Computed properties of Ba2MgAgAl4 (C2/m)

This crystal was built from BaAgZn2 (R-3m) by replacing Zn by Al, then replacing 50% of the Ag by Mg in an ordered pattern.

The DFT code relaxed the cell in r2SCAN, with the DFT code's soft PAW datasets, plane waves to 500 eV, Gaussian smearing of 0.1 eV. A copy was also relaxed with the hybrid HSE06 and PBEsol.

Computing times, on virtual CPUs of a shared AMD EPYC server
Method | k-points | One run
r2SCAN | 13×13×7 | 4 min on 2 CPUs
PBEsol | 13×13×7 | 2.2 min on 2 CPUs
r2SCAN+SOC | 13×13×7 | 2.4 min on 8 CPUs
HSE06 | 11×11×6 | 2.4 min on 16 CPUs
One run is the wall time to compute the 8-atom cell from scratch, at fixed geometry with those k-points, plus any analysis of its bands, orbitals and charges, which differs between methods.

HSE06 tends to make a metal's bands too wide and its moments too large, so a GGA is often nearer to measurement. The density of states is a broadened average over interpolated bands, and can be 20% or more from the value at the Fermi level itself.

The crystal is monoclinic (C2/m). Its primitive cell in extended XYZ format, in Å:
8
Lattice="-2.2827 3.9538 0 0.0539 2.667 -6.2408 -6.9426 -4.0083 0.0558" pbc="T T T"
Al -7.01 -1.412 -2.334
Al -4.525 2.659 -2.552
Al -2.316 3.934 -3.661
Al -4.491 0.043 -3.823
Mg -6.892 1.293 -3.079
Ag -2.279 1.32 -3.106
Ba 0.019 2.647 -6.157
Ba -4.578 -0.007 -0.056

At 0 K, HSE06 finds no imaginary vibration at the zone centre.

Property | Method and value
Formation energy (eV/atom) | r2SCAN gives −0.170, HSE06 gives −0.158, PBEsol gives −0.135
Volume per atom (Å³) | r2SCAN gives 28.51, HSE06 gives 28.61, PBEsol gives 27.38
Bulk modulus (GPa) | r2SCAN gives 40, HSE06 gives 38, PBEsol gives 39
Density of states within 0.4 eV of E_F (states/eV per atom) | r2SCAN gives 0.61, HSE06 gives 0.53, PBEsol gives 0.69
Shear modulus (GPa) | r2SCAN gives 24, HSE06 gives 23, PBEsol gives 23
Debye temperature from elasticity (K) | r2SCAN gives 274, HSE06 gives 268, PBEsol gives 264

It has no band gap in r2SCAN. It has none in HSE06 either.